Relaxed structures: Zr2TiC3

In Zr2TiC3, every Ti atom was replaced by V or Nb. Each began in the structure of Zr2TiC3, and the atoms and the lattice relaxed within its symmetry.

Zr2TiC3 (I4/mmm), relaxed in r2SCAN+rVV10 (our DFT code):
{"group": "I4/mmm", "cell": {"a": 3.256, "c": 13.728}, "sites": [["C", "2a", 0, 0, 0], ["C", "4e", 0, 0, 0.3389], ["Ti", "2b", 0, 0, 0.5], ["Zr", "4e", 0, 0, 0.1634]]}

Zr2TiC3 (I4/mmm), relaxed in MS0 (VASP):
{"group": "I4/mmm", "cell": {"a": 3.261, "c": 13.756}, "sites": [["C", "2a", 0, 0, 0], ["C", "4e", 0, 0, 0.3388], ["Ti", "2b", 0, 0, 0.5], ["Zr", "4e", 0, 0, 0.1634]]}

Zr2VC3 (I4/mmm), unstable to distortion according to a learned potential, relaxed in PBEsol (our DFT code):
{"group": "I4/mmm", "cell": {"a": 3.207, "c": 13.412}, "sites": [["C", "2a", 0, 0, 0], ["C", "4e", 0, 0, 0.3424], ["V", "2b", 0, 0, 0.5], ["Zr", "4e", 0, 0, 0.1629]]}

Zr2VC3 (I4/mmm), unstable to distortion according to a learned potential, relaxed in LDA (GPAW):
{"group": "I4/mmm", "cell": {"a": 3.182, "c": 13.315}, "sites": [["C", "2a", 0, 0, 0], ["C", "4e", 0, 0, 0.3422], ["V", "2b", 0, 0, 0.5], ["Zr", "4e", 0, 0, 0.1629]]}

Zr2VC3 (I4/mmm), unstable to distortion according to a learned potential, relaxed in r2SCAN+rVV10 (our DFT code):
{"group": "I4/mmm", "cell": {"a": 3.231, "c": 13.487}, "sites": [["C", "2a", 0, 0, 0], ["C", "4e", 0, 0, 0.3426], ["V", "2b", 0, 0, 0.5], ["Zr", "4e", 0, 0, 0.1625]]}

Zr2VC3 (I4/mmm), unstable to distortion according to a learned potential, relaxed in MS0 (VASP):
{"group": "I4/mmm", "cell": {"a": 3.234, "c": 13.518}, "sites": [["C", "2a", 0, 0, 0], ["C", "4e", 0, 0, 0.3427], ["V", "2b", 0, 0, 0.5], ["Zr", "4e", 0, 0, 0.1624]]}

Zr2NbC3 (I4/mmm), relaxed in r2SCAN (our DFT code):
{"group": "I4/mmm", "cell": {"a": 3.278, "c": 13.856}, "sites": [["C", "2a", 0, 0, 0], ["C", "4e", 0, 0, 0.3376], ["Nb", "2b", 0, 0, 0.5], ["Zr", "4e", 0, 0, 0.1653]]}

Zr2NbC3 (I4/mmm), relaxed in PBEsol (our DFT code):
{"group": "I4/mmm", "cell": {"a": 3.25, "c": 13.748}, "sites": [["C", "2a", 0, 0, 0], ["C", "4e", 0, 0, 0.3374], ["Nb", "2b", 0, 0, 0.5], ["Zr", "4e", 0, 0, 0.1654]]}

Zr2NbC3 (I4/mmm), relaxed in LDA (GPAW):
{"group": "I4/mmm", "cell": {"a": 3.225, "c": 13.643}, "sites": [["C", "2a", 0, 0, 0], ["C", "4e", 0, 0, 0.3375], ["Nb", "2b", 0, 0, 0.5], ["Zr", "4e", 0, 0, 0.1654]]}

Zr2NbC3 (I4/mmm), relaxed in r2SCAN+rVV10 (our DFT code):
{"group": "I4/mmm", "cell": {"a": 3.273, "c": 13.832}, "sites": [["C", "2a", 0, 0, 0], ["C", "4e", 0, 0, 0.3376], ["Nb", "2b", 0, 0, 0.5], ["Zr", "4e", 0, 0, 0.1654]]}

Zr2NbC3 (I4/mmm), relaxed in MS0 (VASP):
{"group": "I4/mmm", "cell": {"a": 3.273, "c": 13.837}, "sites": [["C", "2a", 0, 0, 0], ["C", "4e", 0, 0, 0.3377], ["Nb", "2b", 0, 0, 0.5], ["Zr", "4e", 0, 0, 0.1652]]}

Zr2VC3 (I4/mmm), held on the lattice of Zr2TiC3, relaxed in r2SCAN (our DFT code):
{"group": "I4/mmm", "cell": {"a": 3.262, "c": 13.753}, "sites": [["C", "2a", 0, 0, 0], ["C", "4e", 0, 0, 0.343], ["V", "2b", 0, 0, 0.5], ["Zr", "4e", 0, 0, 0.1615]]}

Zr2VC3 (I4/mmm), held on the lattice of Zr2TiC3, relaxed in PBEsol (our DFT code):
{"group": "I4/mmm", "cell": {"a": 3.233, "c": 13.633}, "sites": [["C", "2a", 0, 0, 0], ["C", "4e", 0, 0, 0.3428], ["V", "2b", 0, 0, 0.5], ["Zr", "4e", 0, 0, 0.1622]]}

Zr2VC3 (I4/mmm), held on the lattice of Zr2TiC3, relaxed in LDA (GPAW):
{"group": "I4/mmm", "cell": {"a": 3.208, "c": 13.529}, "sites": [["C", "2a", 0, 0, 0], ["C", "4e", 0, 0, 0.3425], ["V", "2b", 0, 0, 0.5], ["Zr", "4e", 0, 0, 0.1622]]}

Zr2VC3 (I4/mmm), held on the lattice of Zr2TiC3, relaxed in r2SCAN+rVV10 (our DFT code):
{"group": "I4/mmm", "cell": {"a": 3.256, "c": 13.728}, "sites": [["C", "2a", 0, 0, 0], ["C", "4e", 0, 0, 0.343], ["V", "2b", 0, 0, 0.5], ["Zr", "4e", 0, 0, 0.1617]]}

Zr2VC3 (I4/mmm), held on the lattice of Zr2TiC3, relaxed in MS0 (VASP):
{"group": "I4/mmm", "cell": {"a": 3.261, "c": 13.755}, "sites": [["C", "2a", 0, 0, 0], ["C", "4e", 0, 0, 0.3432], ["V", "2b", 0, 0, 0.5], ["Zr", "4e", 0, 0, 0.1615]]}
